Relaxed structures: TlBiSeTe

Films of TlBiSeTe with (11-20) faces were cut to different thicknesses. Each has the bulk's composition, and bare surfaces. Indices refer to the conventional cell of the ordered crystal (R3m). The in-plane lattice was held at the bulk's, and all atoms relaxed.

The (11-20) surface of TlBiSeTe (R3m), 4.4 Å film, relaxed in PBEsol (VASP):
8
Lattice="7.9722 0.0012 0 -2.3943 7.1766 0 0 0 15.1842" pbc="T T F"
Tl 3.892 0.057 6.419
Te 4.333 5.383 6.49
Se 1.265 1.771 6.775
Bi -1.122 3.556 6.845
Bi -2.319 7.144 8.339
Se 0.068 5.359 8.409
Te 5.53 1.795 8.694
Tl 2.694 3.645 8.766

The (11-20) surface of TlBiSeTe (R3m), 6.6 Å film, relaxed in PBEsol (VASP):
12
Lattice="7.9722 0.0012 0 -2.3943 7.1766 0 0 0 17.3684" pbc="T T F"
Te 4.5 5.408 6.435
Tl 1.213 7.136 6.452
Se 1.43 1.719 6.689
Bi 6.695 3.726 6.693
Bi 0.244 0.184 8.684
Te 5.509 1.695 8.684
Tl 2.771 3.599 8.684
Se 0.057 5.199 8.684
Se 1.43 1.719 10.68
Bi 6.695 3.726 10.676
Te 4.5 5.408 10.933
Tl 1.213 7.136 10.916
